Crystal record: MoMn2BiO8 (C2/m)

The starting structure is that of NiMoO4 (C2/m), with Ni replaced by Mn, and the Mo on one of its sites replaced by Bi.

Method
VASP relaxed the atoms and the lattice in PBE+U, with PBE PAW potentials (O, Mn_pv, Mo_pv, Bi), a 520 eV cutoff, Gaussian smearing of 0.05 eV, U = 3.9 eV on Mn d, U = 4.38 eV on Mo d and 4×4×3 k-points along the computed cell's own vectors. r2SCAN was run once at that geometry, with no U, from the same starting spins. The spins are collinear and spin–orbit coupling is left out, so no moment has an orbital part. An atom's moment is the part within a sphere round it, so the atoms' moments needn't add up to the cell's. In a test, such moments on V to Ni lay typically 0.2 to 0.4 μB from measured ordered moments. In a test, a search of spin orders like the one below ended with antiparallel spins for three in four known antiferromagnets, and with parallel ones for seven in eight ferromagnets.

Computing times, on virtual CPUs of a shared server
Method | k-points | Work | Runs | Total CPU time
PBE+U (VASP) | 4×4×3 | 1 cell of 24 atoms, relaxed | 25 | 14 h
r2SCAN (VASP) | 4×4×3 | 1 cell of 24 atoms, fixed geometry | 1 | 79 min
A total includes any relaxation, mostly from another method's geometry, and further runs for band edges, spin states, other properties or references, whose cells and meshes can differ.

A machine-learned potential finds that the relaxed structure, once disturbed, distorts and gains about 48 meV per atom or more. The atoms moved far, or the cell changed much in shape, as it relaxed. So its bonds may not be those of the starting structure. In a metal, r2SCAN tends to overstate moments. The PBE+U formation energy is against the pure elements, each relaxed by the same method but with no U on Mn or Mo. It includes the fitted corrections of Wang et al. (2021) that the Materials Project uses: −0.687 eV for each O, −1.668 eV for each Mn and −3.202 eV for each Mo. In a test on known compounds, such values lay typically 0.05 eV per atom from measured enthalpies, and over 0.18 in one case of ten. It doesn't show whether the crystal is stable against other compounds.

Results
Net spin moment of the 24-atom cell: PBE+U gives 14.00 μB, r2SCAN gives 13.99 μB
Formation energy: PBE+U gives −1.790 eV/atom
Volume: PBE+U gives 12.91 Å³ per atom

In PBE+U the state given has parallel spins, and no gap or one of under 0.1 eV. Its spins started with sizes of 5 μB on Mn and 1 μB on Mo. The crystal was first relaxed from a start with parallel spins, and two other patterns of signs were then tried at that geometry. The first state is the one given. The nearest other had antiparallel spins that don't cancel, with a net moment of 6.00 μB for this cell, and lay 9 meV per atom of Mn above it. So small a difference leaves the true order open. The relaxation kept the symmetry of the atoms and their starting spins. Any distortions of under 0.02 Å were then averaged out.

Structure
The crystal is monoclinic (C2/m). Its 24-atom cell in JSON:
{"lattice_angstrom": [[4.8861, -4.2844, 0.7407], [4.8861, 4.2844, 0.7407], [-2.1083, 0.0, 7.0789]], "species": ["O", "O", "O", "O", "O", "O", "O", "O", "O", "O", "O", "O", "O", "O", "O", "O", "Mn", "Mn", "Mn", "Mn", "Mo", "Mo", "Bi", "Bi"], "fractional": [[0.7328, 0.3845, 0.7621], [0.6155, 0.2672, 0.2379], [0.2672, 0.6155, 0.2379], [0.3845, 0.7328, 0.7621], [0.0298, 0.7004, 0.9158], [0.2996, 0.9702, 0.0842], [0.9702, 0.2996, 0.0842], [0.7004, 0.0298, 0.9158], [0.0489, 0.7028, 0.5474], [0.2972, 0.9511, 0.4526], [0.9511, 0.2972, 0.4526], [0.7028, 0.0489, 0.5474], [0.636, 0.636, 0.5094], [0.364, 0.364, 0.4906], [0.6323, 0.6323, 0.0395], [0.3677, 0.3677, 0.9605], [0.7024, 0.7024, 0.8055], [0.2976, 0.2976, 0.1945], [0.3162, 0.6838, 0.5], [0.6838, 0.3162, 0.5], [0.2878, 0.7122, 0.0], [0.7122, 0.2878, 0.0], [0.808, 0.808, 0.3505], [0.192, 0.192, 0.6495]]}

Spin moments in μB, in the same order of atoms:
PBE+U: −0.06 −0.06 −0.06 −0.06 0.00 0.00 0.00 0.00 −0.07 −0.07 −0.07 −0.07 −0.08 −0.08 −0.15 −0.15 4.10 4.10 3.06 3.06 0.12 0.12 0.06 0.06
r2SCAN: −0.01 −0.01 −0.01 −0.01 0.02 0.02 0.02 0.02 0.02 0.02 0.02 0.02 −0.03 −0.03 −0.10 −0.10 3.90 3.90 2.80 2.80 0.10 0.10 0.07 0.07